Relaxed structures: BaSrTiZrO6

The amount of N in BaSrTiZrO6 was varied, by putting it in place of one O atom in cells of 20 and 10 atoms. In each cell the atoms and the lattice relaxed.

N substituting for O in BaSrTiZrO6 (F-43m), 8.33% N, spin-polarized, relaxed in PBEsol (VASP):
20
Lattice="-2.8954 2.8995 -4.0333 -2.8995 2.8954 4.0333 5.7179 5.7179 -0.0059" pbc="T T T"
O 1.409 7.268 -3.842
O -2.712 2.995 -2.077
O -0.136 5.578 -1.959
Ba -2.925 5.758 -2.015
Sr -0.028 8.639 -2.019
O 1.284 7.225 -0.215
O -1.411 1.411 0
Zr -2.894 2.894 0
O -4.388 4.388 0
N 1.35 4.368 -0.003
Ti -5.785 5.785 0
Ti -0.039 5.757 -0.003
O -1.456 7.174 -0.003
Zr -2.909 8.627 -0.003
O -1.507 4.433 0.209
Sr -2.921 5.746 2.013
O 0.14 5.854 1.953
Ba -0.04 8.643 2.009
O 2.723 8.43 2.071
O -1.55 4.309 3.836

N substituting for O in BaSrTiZrO6 (F-43m), 16.7% N, spin-polarized, relaxed in PBEsol (VASP):
10
Lattice="-2.8605 -2.8605 4.0454 0.058 -5.784 -0.0035 2.9235 -2.9185 4.0489" pbc="T T T"
O 0.036 -5.772 1.962
Ba 0.045 -2.906 2.023
O 1.548 -7.269 4.045
O -1.43 -7.237 4.035
Zr 0.092 -5.813 4.045
N -1.46 -4.262 4.045
Ti -2.857 -2.864 4.045
O 1.516 -4.291 4.056
Sr 0.142 -8.724 6.068
O 0.051 -5.757 6.128
